Relaxed structures: HgCdSTe

In HgCdSTe, one S atom in 8 was replaced by P, Cl or As. All runs used one cell of 32 atoms, in which the atoms and the lattice relaxed.

HgCdSTe (P-4m2), relaxed in r2SCAN+D3(BJ):
{"group": "P-4m2", "cell": {"a": 4.402, "c": 12.291}, "sites": [["Cd", "2g", 0, 0.5, 0.1393], ["Hg", "2g", 0, 0.5, 0.6399], ["S", "2f", 0.5, 0.5, 0.2475], ["Te", "1a", 0, 0, 0], ["Te", "1d", 0, 0, 0.5]]}

P substituting for S in HgCdSTe (P-4m2), 1 in 8, relaxed in r2SCAN:
32
Lattice="0 8.7771 0 -8.7436 0 0 4.3718 4.3885 12.5841" pbc="T T T"
Te -4.337 4.422 0.003
Te -0.035 4.422 0.003
Te -4.337 8.744 0.003
Te -0.035 8.744 0.003
Cd -4.336 2.194 1.723
Cd -0.036 2.194 1.723
Cd -4.414 6.583 1.82
Cd 0.043 6.583 1.82
P -6.558 2.194 2.96
S -2.186 6.583 3.148
S -2.186 2.194 3.156
S -6.558 6.583 3.228
Hg -6.558 4.177 4.386
Hg -6.558 8.989 4.386
Hg -2.186 4.388 4.589
Hg -2.186 8.778 4.589
Te -4.419 4.437 6.302
Te 0.047 4.437 6.302
Te -4.419 8.729 6.302
Te 0.047 8.729 6.302
Hg -4.32 10.971 7.973
Hg -0.052 10.971 7.973
Hg -4.349 6.583 8.122
Hg -0.023 6.583 8.122
S 2.186 10.971 9.377
S -2.186 6.583 9.546
S 2.186 6.583 9.508
S -2.186 10.971 9.467
Cd 2.186 4.33 10.788
Cd 2.186 8.836 10.788
Cd -2.186 4.36 10.883
Cd -2.186 8.805 10.883

P substituting for S in HgCdSTe (P-4m2), 1 in 8, relaxed in PBE:
32
Lattice="0 8.8495 0 -8.8356 0 0 4.4178 4.4247 12.733" pbc="T T T"
Te -4.385 4.451 0.003
Te -0.033 4.451 0.003
Te -4.385 8.823 0.003
Te -0.033 8.823 0.003
Cd -4.387 2.212 1.751
Cd -0.031 2.212 1.751
Cd -4.455 6.637 1.823
Cd 0.037 6.637 1.823
P -6.627 2.212 3.002
S -2.209 2.212 3.185
S -6.627 6.637 3.24
S -2.209 6.637 3.176
Hg -6.627 4.224 4.439
Hg -6.627 9.05 4.439
Hg -2.209 4.426 4.645
Hg -2.209 8.848 4.645
Te -4.467 4.468 6.374
Te 0.05 4.468 6.374
Te -4.467 8.807 6.374
Te 0.05 8.807 6.374
Hg -4.373 11.062 8.08
Hg -0.045 11.062 8.08
Hg -4.395 6.637 8.209
Hg -0.023 6.637 8.209
S 2.209 11.062 9.509
S 2.209 6.637 9.617
S -2.209 11.062 9.585
S -2.209 6.637 9.654
Cd 2.209 4.374 10.929
Cd 2.209 8.9 10.929
Cd -2.209 4.399 11.017
Cd -2.209 8.875 11.017

Cl substituting for S in HgCdSTe (P-4m2), 1 in 8, relaxed in r2SCAN:
32
Lattice="0 8.9704 0 -8.9335 0 0 4.4668 4.4852 12.3787" pbc="T T T"
Cd -4.366 2.243 1.63
Cd -0.101 2.243 1.63
Cd -4.441 6.728 1.663
Cd -0.026 6.728 1.663
Cl -6.7 2.243 2.988
S -6.7 6.728 2.987
S -2.233 6.728 2.986
S -2.233 2.243 3.051
Hg -2.233 4.525 4.343
Hg -2.233 8.93 4.343
Hg -6.7 4.932 4.814
Hg -6.7 8.523 4.814
Te -4.382 4.434 6.208
Te -0.084 4.434 6.208
Te -4.382 9.022 6.208
Te -0.084 9.022 6.208
Hg -4.442 6.728 7.87
Hg -0.025 6.728 7.87
Hg -4.54 11.213 8.044
Hg 0.073 11.213 8.044
S -2.233 6.728 9.297
S 2.233 6.728 9.273
S -2.233 11.213 9.303
S 2.233 11.213 9.436
Cd -2.233 4.488 10.593
Cd -2.233 8.967 10.593
Cd 2.233 4.55 10.663
Cd 2.233 8.906 10.663
Te -4.441 4.486 12.355
Te -0.025 4.486 12.355
Te -4.441 8.969 12.355
Te -0.025 8.969 12.355

Cl substituting for S in HgCdSTe (P-4m2), 1 in 8, relaxed in PBE:
32
Lattice="0 9.048 0 -8.9984 0 0 4.4992 4.524 12.5895" pbc="T T T"
Cd -4.384 2.262 1.611
Cd -0.116 2.262 1.611
Cd -4.469 6.786 1.704
Cd -0.03 6.786 1.704
Cl -6.749 2.262 2.977
S -2.25 2.262 3.078
S -6.749 6.786 3.057
S -2.25 6.786 3.055
Hg -2.25 4.547 4.424
Hg -2.25 9.025 4.424
Hg -6.749 4.97 4.902
Hg -6.749 8.602 4.902
Te -4.409 4.49 6.323
Te -0.091 4.49 6.323
Te -4.409 9.082 6.323
Te -0.091 9.082 6.323
Hg -4.476 6.786 8.039
Hg -0.023 6.786 8.039
Hg -4.565 11.31 8.143
Hg 0.066 11.31 8.143
S -2.25 6.786 9.483
S 2.25 6.786 9.462
S -2.25 11.31 9.463
S 2.25 11.31 9.566
Cd -2.25 4.519 10.792
Cd 2.25 4.569 10.849
Cd 2.25 9.003 10.849
Cd -2.25 9.053 10.792
Te -4.479 9.065 12.563
Te -0.02 9.065 12.563
Te -4.479 13.555 12.563
Te -0.02 13.555 12.563

As substituting for S in HgCdSTe (P-4m2), 1 in 8, relaxed in r2SCAN:
32
Lattice="0 8.7979 0 -8.7815 0 0 4.3907 4.399 12.5848" pbc="T T T"
Cd -4.263 2.199 1.673
Cd -0.128 2.199 1.673
Cd -4.434 6.598 1.822
Cd 0.043 6.598 1.822
As -6.586 2.199 2.905
S -2.195 6.598 3.141
S -2.195 2.199 3.188
S -6.586 6.598 3.217
Hg -6.586 4.224 4.43
Hg -6.586 8.973 4.43
Hg -2.195 4.423 4.606
Hg -2.195 8.774 4.606
Te -4.429 4.454 6.317
Te 0.038 4.454 6.317
Te -4.429 8.742 6.317
Te 0.038 8.742 6.317
Hg -4.323 10.997 7.971
Hg -0.068 10.997 7.971
Hg -4.363 6.598 8.143
Hg -0.027 6.598 8.143
S 2.195 10.997 9.349
S 2.195 6.598 9.513
S -2.195 10.997 9.478
S -2.195 6.598 9.564
Cd 2.195 4.327 10.766
Cd 2.195 8.87 10.766
Cd -2.195 4.372 10.892
Cd -2.195 8.825 10.892
Te 0.046 8.846 12.574
Te 4.344 8.846 12.574
Te 0.046 13.149 12.574
Te 4.344 13.149 12.574

As substituting for S in HgCdSTe (P-4m2), 1 in 8, relaxed in PBE:
32
Lattice="0 8.8765 0 -8.8722 0 0 4.4361 4.4383 12.7393" pbc="T T T"
Cd -4.307 2.219 1.697
Cd -0.129 2.219 1.697
Cd -4.474 6.657 1.826
Cd 0.037 6.657 1.826
As -6.654 2.219 2.95
S -2.218 2.219 3.219
S -6.654 6.657 3.231
S -2.218 6.657 3.172
Hg -6.654 4.278 4.488
Hg -6.654 9.037 4.488
Hg -2.218 4.465 4.664
Hg -2.218 8.85 4.664
Te -4.476 4.488 6.393
Te 0.04 4.488 6.393
Te -4.476 8.827 6.393
Te 0.04 8.827 6.393
Hg -4.377 11.096 8.083
Hg -0.059 11.096 8.083
Hg -4.409 6.657 8.233
Hg -0.027 6.657 8.233
S 2.218 11.096 9.489
S 2.218 6.657 9.626
S -2.218 11.096 9.599
S -2.218 6.657 9.677
Cd 2.218 4.375 10.912
Cd 2.218 8.94 10.912
Cd -2.218 4.414 11.028
Cd -2.218 8.901 11.028
Te 0.043 8.918 12.728
Te 4.393 8.918 12.728
Te 0.043 13.273 12.728
Te 4.393 13.273 12.728

As substituting for S in HgCdSTe (P-4m2), 1 in 8, relaxed in r2SCAN+D3(BJ):
32
Lattice="0 8.7475 0 -8.7284 0 0 4.3642 4.3737 12.5075" pbc="T T T"
Cd -4.227 2.187 1.659
Cd -0.137 2.187 1.659
Cd -4.413 6.561 1.817
Cd 0.049 6.561 1.817
As -6.546 2.187 2.87
S -2.182 6.561 3.118
S -2.182 2.187 3.179
S -6.546 6.561 3.21
Hg -6.546 4.192 4.401
Hg -6.546 8.929 4.401
Hg -2.182 4.403 4.578
Hg -2.182 8.718 4.578
Te -4.406 4.435 6.277
Te 0.041 4.435 6.277
Te -4.406 8.687 6.277
Te 0.041 8.687 6.277
Hg -4.287 10.934 7.914
Hg -0.077 10.934 7.914
Hg -4.341 6.561 8.104
Hg -0.023 6.561 8.104
S 2.182 10.934 9.274
S -2.182 10.934 9.422
S -2.182 6.561 9.51
S 2.182 6.561 9.465
Cd 2.182 4.291 10.693
Cd 2.182 8.83 10.693
Cd -2.182 4.347 10.829
Cd -2.182 8.774 10.829
Te 0.05 8.798 12.498
Te 4.315 8.798 12.498
Te 0.05 13.07 12.498
Te 4.315 13.07 12.498
